Relaxed structures: CO2

In CO2 at 2 GPa, every O atom was replaced by S or Se. Each began in the structure of CO2, and the atoms and the lattice relaxed at 2 GPa within its symmetry.

CO2 (P42/mnm), at 2 GPa, relaxed in HSE06+D3 (VASP):
{"group": "P4_2/mnm", "cell": {"a": 4.091, "c": 4.608}, "sites": [["C", "2a", 0, 0, 0], ["O", "4f", 0.2006, 0.2006, 0]]}

CO2 (P42/mnm), at 2 GPa, relaxed in r2SCAN+D3(BJ) (our DFT code):
{"group": "P4_2/mnm", "cell": {"a": 4.02, "c": 4.519}, "sites": [["C", "2a", 0, 0, 0], ["O", "4f", 0.2038, 0.2038, 0]]}

CO2 (P42/mnm), at 2 GPa, relaxed in rev-vdW-DF2 (CP2K):
{"group": "P4_2/mnm", "cell": {"a": 4.052, "c": 4.607}, "sites": [["C", "2a", 0, 0, 0], ["O", "4f", 0.2051, 0.2051, 0]]}

CS2 (P42/mnm), at 2 GPa, relaxed in rev-vdW-DF2 (CP2K):
{"group": "P4_2/mnm", "cell": {"a": 4.879, "c": 5.581}, "sites": [["C", "2a", 0, 0, 0], ["S", "4f", 0.2268, 0.2268, 0]]}

CSe2 (P42/mnm), at 2 GPa, relaxed in rev-vdW-DF2 (CP2K):
{"group": "P4_2/mnm", "cell": {"a": 5.19, "c": 5.696}, "sites": [["C", "2a", 0, 0, 0], ["Se", "4f", 0.2333, 0.2333, 0]]}
